Computed properties of Ru2Co3Si10 (R-3m)

The starting structure is that of CoSi2 (Fm-3m), with 2/5 of the Co replaced by Ru in one ordered arrangement.

Method
PBEsol: plane-wave DFT, gave the structure
PET-OMat-S: machine-learned potential, relaxed for itself
r2SCAN: meta-GGA DFT, relaxed for itself

Computing times, on virtual CPUs of a shared Intel Xeon (Granite Rapids) server
Method | k-points | One run
PBEsol | 10×10×10 | 2.9 min on 2 CPUs
r2SCAN | 10×10×10 | 4.4 min on 2 CPUs
PET-OMat-S | n/a | under 1 s on 1 CPU
One run is the wall time to compute the 15-atom cell from scratch, at fixed geometry with those k-points, plus any analysis of its bands, orbitals and charges, which differs between methods.

A machine-learned potential finds that this structure, once disturbed, distorts and gains at least 23 meV per atom. The density of states is a broadened average over interpolated bands, and can be 20% or more from the value at the Fermi level itself. The properties listed below are for a state with no moment on Co.

Properties
Property | Method and value
Formation energy (eV/atom) | PBEsol gives −0.478, PET-OMat-S gives −0.376, r2SCAN gives −0.355
Volume per atom (Å³) | PBEsol gives 13.38, PET-OMat-S gives 13.80, r2SCAN gives 13.42
Bulk modulus (GPa) | PET-OMat-S gives 155
Density of states within 0.4 eV of E_F (states/eV per atom) | PBEsol gives 0.38, r2SCAN gives 0.36

It has no band gap in PBEsol, and the states at the Fermi level are mainly Si p, Ru d and Co d.

Stability
At 0 K, PET-OMat-S finds no imaginary vibration at the zone centre.

Structure
data_Ru2Co3Si10
_symmetry_space_group_name_H-M 'R-3m'
_symmetry_Int_Tables_number 166
_cell_length_a 3.762
_cell_length_b 3.762
_cell_length_c 49.125
_cell_angle_alpha 90
_cell_angle_beta 90
_cell_angle_gamma 120
loop_
_atom_site_label
_atom_site_fract_x
_atom_site_fract_y
_atom_site_fract_z
Si1 0 0 0.0468
Si2 0 0 0.3488
Si3 0 0 0.4415
Si4 0 0 0.2546
Si5 0 0 0.1527
Co1 0 0 0
Co2 0 0 0.3956
Ru1 0 0 0.2031